Relaxed structures: LiZnP

In LiZnP, every Zn atom was replaced by Mg or Cd. Each began in the structure of LiZnP, and the atoms and the lattice relaxed within its symmetry.

LiZnP (F-43m), relaxed in revPBE (GPAW):
{"group": "F-43m", "cell": {"a": 5.807}, "sites": [["Li", "4d", 0.25, 0.25, 0.75], ["P", "4a", 0, 0, 0], ["Zn", "4c", 0.25, 0.25, 0.25]]}

LiZnP (F-43m), relaxed in PBE+D3 (SIESTA):
{"group": "F-43m", "cell": {"a": 5.684}, "sites": [["Li", "4d", 0.25, 0.25, 0.75], ["P", "4a", 0, 0, 0], ["Zn", "4c", 0.25, 0.25, 0.25]]}

LiMgP (F-43m), relaxed in revPBE (GPAW):
{"group": "F-43m", "cell": {"a": 6.058}, "sites": [["Li", "4d", 0.25, 0.25, 0.75], ["Mg", "4c", 0.25, 0.25, 0.25], ["P", "4a", 0, 0, 0]]}

LiMgP (F-43m), relaxed in r2SCAN+rVV10 (VASP):
{"group": "F-43m", "cell": {"a": 5.972}, "sites": [["Li", "4d", 0.25, 0.25, 0.75], ["Mg", "4c", 0.25, 0.25, 0.25], ["P", "4a", 0, 0, 0]]}

LiMgP (F-43m), relaxed in PBE+D3 (SIESTA):
{"group": "F-43m", "cell": {"a": 5.983}, "sites": [["Li", "4d", 0.25, 0.25, 0.75], ["Mg", "4c", 0.25, 0.25, 0.25], ["P", "4a", 0, 0, 0]]}

LiCdP (F-43m), relaxed in revPBE (GPAW):
{"group": "F-43m", "cell": {"a": 6.175}, "sites": [["Cd", "4c", 0.25, 0.25, 0.25], ["Li", "4d", 0.25, 0.25, 0.75], ["P", "4a", 0, 0, 0]]}

LiCdP (F-43m), relaxed in r2SCAN+rVV10 (VASP):
{"group": "F-43m", "cell": {"a": 6.076}, "sites": [["Cd", "4c", 0.25, 0.25, 0.25], ["Li", "4d", 0.25, 0.25, 0.75], ["P", "4a", 0, 0, 0]]}

LiCdP (F-43m), relaxed in PBE+D3 (SIESTA):
{"group": "F-43m", "cell": {"a": 6.046}, "sites": [["Cd", "4c", 0.25, 0.25, 0.25], ["Li", "4d", 0.25, 0.25, 0.75], ["P", "4a", 0, 0, 0]]}

LiCdP (F-43m), held on the lattice of LiZnP, relaxed in PBEsol (VASP):
{"group": "F-43m", "cell": {"a": 5.674}, "sites": [["Cd", "4c", 0.25, 0.25, 0.25], ["Li", "4d", 0.25, 0.25, 0.75], ["P", "4a", 0, 0, 0]]}

LiCdP (F-43m), held on the lattice of LiZnP, relaxed in revPBE (GPAW):
{"group": "F-43m", "cell": {"a": 5.808}, "sites": [["Cd", "4c", 0.25, 0.25, 0.25], ["Li", "4d", 0.25, 0.25, 0.75], ["P", "4a", 0, 0, 0]]}

LiCdP (F-43m), held on the lattice of LiZnP, relaxed in r2SCAN+rVV10 (VASP):
{"group": "F-43m", "cell": {"a": 5.69}, "sites": [["Cd", "4c", 0.25, 0.25, 0.25], ["Li", "4d", 0.25, 0.25, 0.75], ["P", "4a", 0, 0, 0]]}

LiCdP (F-43m), held on the lattice of LiZnP, relaxed in PBE+D3 (SIESTA):
{"group": "F-43m", "cell": {"a": 5.685}, "sites": [["Cd", "4c", 0.25, 0.25, 0.25], ["Li", "4d", 0.25, 0.25, 0.75], ["P", "4a", 0, 0, 0]]}
